Orthorhombic Cd3SnSe4 from first principles

Cd3SnSe4 was modelled from Cd3ZnSe4 (Cmmm; itself made from CdSe by substitution) by replacing Zn by Sn.

VASP relaxed the cell in PBEsol, with PBE PAW potentials (Se, Cd, Sn_d), a 450 eV cutoff, Gaussian smearing of 0.1 eV. A copy was also relaxed with the machine-learned potential PET-OMat-S.

Computing times, on virtual CPUs of a shared server
Method | k-points | One run
PBEsol (VASP) | 6×6×10 | 2.9 min on 2 CPUs
PET-OMat-S | n/a | under 1 s on 1 CPU
One run is the wall time to compute the 8-atom cell from scratch, at fixed geometry with those k-points, plus any analysis of its bands, orbitals and charges, which differs between methods.

The density of states is a broadened average over interpolated bands, and can be 20% or more from the value at the Fermi level itself.

The crystal is orthorhombic (Cmmm). Its primitive cell in fractional coordinates:
a, b, c = 6.977, 6.977, 4.054 Å; α, β, γ = 90°, 90°, 109.49°
Sn 0 0 0
Se 0.2551 0.7449 0
Se 0.7449 0.2551 0
Se 0.2589 0.2589 0.5
Se 0.7411 0.7411 0.5
Cd 0.5 0.5 0
Cd 0 0.5 0.5
Cd 0.5 0 0.5

Property | Method and value
Formation energy (eV/atom) | PBEsol gives −0.470, PET-OMat-S gives −0.469
Volume per atom (Å³) | PBEsol gives 23.25, PET-OMat-S gives 24.72
Density of states at E_F (states/eV per atom) | PBEsol gives 0.16

It has no band gap in PBEsol, and the states at the Fermi level are mainly Se p and Sn s.

At 0 K, PET-OMat-S finds a vibration that is very soft or unstable.